HfZr2NbTi4Si8 (Pmm2)

HfZr2NbTi4Si8 was derived from Zr3NbTi4Si8 (Pmm2; itself made from TiSi by substitution) by replacing 33.3% of the Zr by Hf in an ordered pattern.

Structure relaxed by PBE in the program VASP. Also run on that structure: r2SCAN (VASP). Relaxed separately: the machine-learned potential PET-OMat-S.

Computing times, on virtual CPUs of a shared server
Method | k-points | One run
PBE (VASP) | 8×4×3 | 4.2 min on 2 CPUs
r2SCAN (VASP) | 8×4×3 | 2.6 min on 6 CPUs
PET-OMat-S | n/a | under 1 s on 1 CPU
One run is the wall time to compute the 16-atom cell from scratch, at fixed geometry with those k-points, plus any analysis of its bands, orbitals and charges, which differs between methods.

A machine-learned potential finds that this structure, once disturbed, distorts and gains at least 293 meV per atom. The density of states is a broadened average over interpolated bands, and can be 20% or more from the value at the Fermi level itself.

The crystal is orthorhombic (Pmm2). Its primitive cell in extended XYZ format, in Å:
16
Lattice="-3.7342 0 0 0 -7.6313 0 0 0 8.9962" pbc="T T T"
Si 0 -5.62 2.443
Si 0 -2.011 2.443
Si -1.867 -2.002 0.204
Si -1.867 -5.629 0.204
Si 0 -5.671 6.998
Si 0 -1.961 6.998
Si -1.867 -1.964 4.76
Si -1.867 -5.667 4.76
Ti 0 -3.816 0.208
Ti -1.867 -3.816 2.481
Ti -1.867 -3.816 6.998
Ti -1.867 0 6.973
Hf -1.867 0 2.458
Zr 0 0 0.149
Zr 0 0 4.784
Nb 0 -3.816 4.769

Property | PBE | PET-OMat-S | r2SCAN
Formation energy (eV/atom) | −0.483 | −0.487 | n/a
Volume per atom (Å³) | 16.02 | 16.23 | n/a
Density of states within 0.4 eV of E_F (states/eV per atom) | 0.58 | n/a | 0.52

It has no band gap in PBE.

At 0 K, PET-OMat-S finds it unstable, with imaginary vibration at the zone centre (down to 82i cm⁻¹).